Computed properties of ScHf2In3 (Cmmm)

This crystal was modelled from ScZr2In3 (Cmmm) by replacing Zr by Hf.

How was it computed?
Structure relaxed by r2SCAN in the program VASP. Relaxed separately: PBEsol (VASP) and the machine-learned potential PET-MAD-S 1.6.

Computing times, on virtual CPUs of a shared Intel Xeon server
Method | k-points | One run
r2SCAN (VASP) | 9×9×8 | not given
r2SCAN (GPAW) | 9×9×8 | 6.4 min on 8 CPUs
PBEsol (VASP) | 9×9×8 | not given
MGGAC (VASP) | 9×9×8 | not given
PET-MAD-S 1.6 | n/a | under 1 s on 1 CPU
One run is the wall time to compute the 6-atom cell from scratch, at fixed geometry with those k-points, plus any analysis of its bands, orbitals and charges, which differs between methods.

The density of states is a broadened average over interpolated bands, and can be 20% or more from the value at the Fermi level itself.

Where are the atoms?
The crystal is orthorhombic (Cmmm). Its primitive cell in extended XYZ format, in Å:
6
Lattice="0 2.2145 -6.633 0 2.2145 6.633 4.4039 0 0" pbc="T T T"
Sc 0 0 0
Hf 0 2.214 -2.248
Hf 0 2.214 2.248
In 2.202 2.214 0
In 2.202 2.214 -4.426
In 2.202 2.214 4.426

What does the calculation predict?
Property | Method and value
Formation energy (eV/atom) | r2SCAN gives −0.321, PBEsol gives −0.296, PET-MAD-S 1.6 gives −0.320
Volume per atom (Å³) | r2SCAN gives 21.56, PBEsol gives 20.97, PET-MAD-S 1.6 gives 21.45
Bulk modulus (GPa) | PET-MAD-S 1.6 gives 77
Density of states at E_F (states/eV per atom) | r2SCAN gives 0.70, PBEsol gives 0.76

It has no band gap in r2SCAN, and the states at the Fermi level are mainly Hf d and Sc d.

What is known of its stability?
At 0 K, PET-MAD-S 1.6 finds no imaginary vibration in a supercell of 48 atoms.